Relaxed structures: Sn4Te4SSe3

In Sn4Te4SSe3, every Sn atom was replaced by Ge, Zr or Pt. Each began in the structure of Sn4Te4SSe3, and the atoms and the lattice relaxed within its symmetry.

Sn4Te4SSe3 (Cm), relaxed in rVV10 (our DFT code):
{"group": "Cm", "cell": {"a": 14.565, "b": 8.467, "c": 5.664, "beta": 92.46}, "sites": [["S", "2a", 0.0021, 0.5, 0.2404], ["Se", "2a", 0.161, 0, 0.7265], ["Se", "4b", 0.4153, 0.2444, 0.7106], ["Sn", "2a", 0.3345, 0.5, 0.9912], ["Sn", "2a", 0.3441, 0, 0.9856], ["Sn", "4b", 0.0781, 0.252, 0.0055], ["Te", "2a", 0.0016, 0, 0.325], ["Te", "2a", 0.1625, 0.5, 0.668], ["Te", "4b", 0.2537, 0.2472, 0.3156]]}

Pt4Te4SSe3 (Cm), relaxed in r2SCAN+rVV10 (VASP):
{"group": "Cm", "cell": {"a": 13.374, "b": 7.732, "c": 5.303, "beta": 90.79}, "sites": [["Pt", "2a", 0.1617, 0.5, 0.0049], ["Pt", "2a", 0.1651, 0, 0.0048], ["Pt", "4b", 0.4198, 0.2474, 0.999], ["S", "2a", 0.4988, 0, 0.7997], ["Se", "2a", 0.3352, 0.5, 0.2153], ["Se", "4b", 0.084, 0.2468, 0.2513], ["Te", "2a", 0.0003, 0, 0.7158], ["Te", "2a", 0.3354, 0, 0.2807], ["Te", "4b", 0.2479, 0.2496, 0.7391]]}

Pt4Te4SSe3 (Cm), held on the lattice of Sn4Te4SSe3, relaxed in rVV10 (our DFT code) (doubtful):
{"group": "Cm", "cell": {"a": 14.575, "b": 8.469, "c": 5.661, "beta": 92.7}, "sites": [["Pt", "2a", 0.3346, 0.5, 0.0002], ["Pt", "2a", 0.3368, 0, 0.9983], ["Pt", "4b", 0.0808, 0.2526, 0.9987], ["S", "2a", 0.004, 0.5, 0.1672], ["Se", "2a", 0.1617, 0, 0.8107], ["Se", "4b", 0.4123, 0.256, 0.7824], ["Te", "2a", 0.0031, 0, 0.2498], ["Te", "2a", 0.1634, 0.5, 0.7498], ["Te", "4b", 0.255, 0.2525, 0.2308]]}
